Relaxed structures: SnSi5C6

One point defect at a time was put into SnSi5C6: Si vacancy (site 2 of 5); C-on-Si antisite (site 4 of 5). The perfect cell has 36 atoms. Its lattice was held, and the atoms relaxed.

A neutral C-on-Si antisite (site 4 of 5) in SnSi5C6 (P3m1), 36-atom cell, relaxed in PBE (VASP):
{"group": "P31m", "cell": {"a": 5.504, "c": 15.669}, "sites": [["C", "1a", 0, 0, 0.0762], ["C", "1a", 0, 0, 0.1766], ["C", "1a", 0, 0, 0.6998], ["C", "2b", "1/3", "2/3", 0.0586], ["C", "2b", "1/3", "2/3", 0.7006], ["C", "3c", 0, 0.2989, 0.2125], ["C", "3c", 0, 0.3329, 0.5381], ["C", "3c", 0, 0.6637, 0.3751], ["C", "3c", 0, 0.6693, 0.8609], ["Si", "1a", 0, 0, 0.8215], ["Si", "2b", "1/3", "2/3", 0.1755], ["Si", "2b", "1/3", "2/3", 0.8231], ["Si", "3c", 0, 0.3265, 0.3347], ["Si", "3c", 0, 0.3332, 0.6601], ["Si", "3c", 0, 0.6654, 0.4975], ["Sn", "3c", 0, 0.6763, 0.004]]}
